Relaxed structures: In3Al2N3P2

One point defect at a time was put into In3Al2N3P2: In vacancy (site 2 of 3); In vacancy (site 3 of 3). The perfect cell has 30 atoms. Its lattice was held, and the atoms relaxed.

In3Al2N3P2 (Cm), relaxed in r2SCAN+D3(BJ)-ATM:
{"group": "Cm", "cell": {"a": 18.529, "b": 3.597, "c": 5.12, "beta": 104.0}, "sites": [["Al", "2a", 0.0804, 0.5, 0.5398], ["Al", "2a", 0.4038, 0, 0.4601], ["In", "2a", 0.015, 0, 0.9693], ["In", "2a", 0.2026, 0, 0.2624], ["In", "2a", 0.3031, 0.5, 0.7838], ["N", "2a", 0.0937, 0, 0.3757], ["N", "2a", 0.311, 0, 0.5503], ["N", "2a", 0.4995, 0, 0.7079], ["P", "2a", 0.1836, 0.5, 0.9177], ["P", "2a", 0.4072, 0.5, 0.183]]}

A neutral In vacancy (site 2 of 3) in In3Al2N3P2 (Cm), 30-atom cell, relaxed in r2SCAN:
29
Lattice="-1.3108 -3.6104 4.9674 1.3108 -7.2207 -4.9674 9.2841 1.8052 0.1223" pbc="T T T"
In 10.475 -5.422 -4.731
P 4.817 -7.256 -3.63
N 0.951 -5.46 -3.536
N 4.227 -5.816 -2.826
Al 8.502 -3.634 -2.634
Al 8.643 -7.231 -2.414
Al 2.4 -5.534 -2.307
N 8.122 -1.768 -1.875
N 8.068 -5.475 -1.785
In 5.937 -1.419 -1.275
In 5.904 -5.49 -1.239
P 2.127 -3.622 -1.013
P 1.974 -7.256 -0.834
In 9.096 -1.811 0.159
In 9.008 -5.406 0.323
P 5.864 -3.421 0.331
P 5.783 -7.433 0.411
In 3.463 -3.502 1.058
In 3.418 -7.279 1.187
N -0.266 -5.343 1.435
N -0.365 -1.831 1.41
N 2.894 -1.47 2.068
N 3.023 -5.361 2.174
Al 7.28 -3.564 2.31
Al 1.213 -5.347 2.676
Al 1.118 -1.764 2.677
N 6.86 -1.781 3.174
In 4.656 -2.163 3.758
P 0.998 -3.578 4.257

A neutral In vacancy (site 2 of 3) in In3Al2N3P2 (Cm), 30-atom cell, relaxed in PBEsol:
29
Lattice="-1.3097 -3.5947 4.9578 1.3097 -7.1895 -4.9578 9.2723 1.7974 0.1211" pbc="T T T"
In 10.461 -5.397 -4.725
P 4.843 -7.221 -3.638
N 0.946 -5.433 -3.536
N 4.245 -5.781 -2.823
Al 8.488 -3.616 -2.611
Al 8.623 -7.195 -2.412
Al 2.407 -5.508 -2.315
N 8.101 -1.763 -1.861
N 8.049 -5.439 -1.773
In 5.923 -1.411 -1.267
In 5.891 -5.464 -1.228
P 2.108 -3.606 -1.011
P 1.96 -7.228 -0.841
In 9.072 -1.806 0.163
In 8.987 -5.382 0.32
P 5.859 -3.406 0.335
P 5.78 -7.404 0.413
In 3.46 -3.493 1.047
In 3.415 -7.251 1.169
N -0.271 -5.321 1.43
N -0.366 -1.825 1.397
N 2.919 -1.466 2.067
N 3.028 -5.345 2.169
Al 7.263 -3.554 2.322
Al 1.213 -5.32 2.667
Al 1.127 -1.765 2.659
N 6.842 -1.777 3.176
In 4.637 -2.154 3.743
P 1.007 -3.561 4.264

A neutral In vacancy (site 2 of 3) in In3Al2N3P2 (Cm), 30-atom cell, relaxed in r2SCAN+D3(BJ)-ATM:
29
Lattice="-1.3058 -3.5968 4.9506 1.3058 -7.1936 -4.9506 9.2636 1.7984 0.126" pbc="T T T"
In 10.449 -5.402 -4.713
P 4.814 -7.228 -3.62
N 0.946 -5.439 -3.525
N 4.221 -5.791 -2.816
Al 8.48 -3.62 -2.618
Al 8.617 -7.202 -2.409
Al 2.394 -5.514 -2.3
N 8.101 -1.762 -1.865
N 8.048 -5.451 -1.777
In 5.921 -1.409 -1.261
In 5.887 -5.467 -1.234
P 2.12 -3.609 -1.007
P 1.969 -7.23 -0.829
In 9.073 -1.805 0.163
In 8.985 -5.386 0.325
P 5.853 -3.409 0.334
P 5.772 -7.405 0.412
In 3.457 -3.491 1.056
In 3.411 -7.254 1.185
N -0.265 -5.323 1.431
N -0.363 -1.825 1.403
N 2.896 -1.467 2.064
N 3.019 -5.343 2.171
Al 7.263 -3.552 2.309
Al 1.212 -5.327 2.667
Al 1.118 -1.759 2.667
N 6.844 -1.775 3.166
In 4.642 -2.155 3.748
P 1.002 -3.565 4.247

A neutral In vacancy (site 3 of 3) in In3Al2N3P2 (Cm), 30-atom cell, spin-polarized, relaxed in r2SCAN:
29
Lattice="-1.3108 -3.6104 4.9674 1.3108 -7.2207 -4.9674 9.2841 1.8052 0.1223" pbc="T T T"
In 10.326 -5.407 -4.722
In 4.68 -7.114 -3.782
N 10.138 -3.562 -3.478
N 4.059 -5.354 -2.85
Al 8.556 -7.203 -2.623
Al 8.471 -3.564 -2.597
Al 2.316 -5.37 -2.361
N 8.319 -5.389 -1.859
N 8.014 -1.872 -1.637
In 5.893 -8.809 -1.213
In 5.844 -2.032 -1.145
P 1.932 -7.179 -0.967
P 2.002 -3.654 -0.807
In 8.906 -5.385 0.245
In 9.022 -1.85 0.337
P 5.719 -6.611 0.432
P 5.786 -4.271 0.459
P 5.765 0.029 0.451
In 3.337 -7.223 1.156
In 3.417 -3.671 1.231
N -0.328 -1.815 1.415
N 8.872 -3.656 1.637
N 2.977 -1.781 2.284
N 2.891 -5.46 2.374
Al 7.134 -3.708 2.427
Al 1.111 -1.797 2.684
Al 1.044 -5.452 2.78
N 6.704 -1.802 3.159
P 0.696 -3.595 4.072

A neutral In vacancy (site 3 of 3) in In3Al2N3P2 (Cm), 30-atom cell, spin-polarized, relaxed in PBEsol:
29
Lattice="-1.3097 -3.5947 4.9578 1.3097 -7.1895 -4.9578 9.2723 1.7974 0.1211" pbc="T T T"
In 10.289 -5.386 -4.713
In 4.692 -7.098 -3.788
N 10.12 -3.55 -3.483
N 4.063 -5.339 -2.853
Al 8.533 -7.137 -2.589
Al 8.451 -3.578 -2.574
Al 2.308 -5.356 -2.375
N 8.276 -5.362 -1.857
N 8 -1.862 -1.634
In 5.885 -8.758 -1.203
In 5.841 -2.026 -1.135
P 1.95 -7.146 -0.925
P 1.989 -3.646 -0.797
In 8.876 -5.363 0.218
In 8.99 -1.837 0.339
P 5.736 -6.574 0.423
P 5.788 -4.247 0.446
P 5.77 0.03 0.446
In 3.375 -7.193 1.16
In 3.431 -3.657 1.228
N -0.333 -1.802 1.415
N 8.855 -3.641 1.622
N 2.982 -1.777 2.277
N 2.897 -5.438 2.371
Al 7.116 -3.687 2.431
Al 1.046 -5.436 2.748
Al 1.116 -1.782 2.668
N 6.69 -1.79 3.155
P 0.677 -3.582 4.071

A neutral In vacancy (site 3 of 3) in In3Al2N3P2 (Cm), 30-atom cell, spin-polarized, relaxed in r2SCAN+D3(BJ)-ATM:
29
Lattice="-1.3058 -3.5968 4.9506 1.3058 -7.1936 -4.9506 9.2636 1.7984 0.126" pbc="T T T"
In 10.297 -5.388 -4.702
In 4.672 -7.087 -3.767
N 10.115 -3.55 -3.462
N 4.056 -5.334 -2.826
Al 8.532 -7.176 -2.607
Al 8.448 -3.553 -2.585
Al 2.311 -5.35 -2.352
N 8.29 -5.369 -1.85
N 7.994 -1.864 -1.631
In 5.878 -8.772 -1.205
In 5.829 -2.029 -1.137
P 1.927 -7.152 -0.958
P 1.996 -3.64 -0.801
In 8.883 -5.364 0.247
In 8.998 -1.843 0.34
P 5.711 -6.585 0.424
P 5.778 -4.254 0.452
P 5.756 0.029 0.451
In 3.336 -7.197 1.153
In 3.415 -3.656 1.226
N -0.328 -1.808 1.411
N 8.852 -3.642 1.635
N 2.974 -1.775 2.278
N 2.888 -5.439 2.367
Al 7.116 -3.692 2.423
Al 1.111 -1.79 2.675
Al 1.044 -5.431 2.768
N 6.69 -1.797 3.149
P 0.695 -3.581 4.062
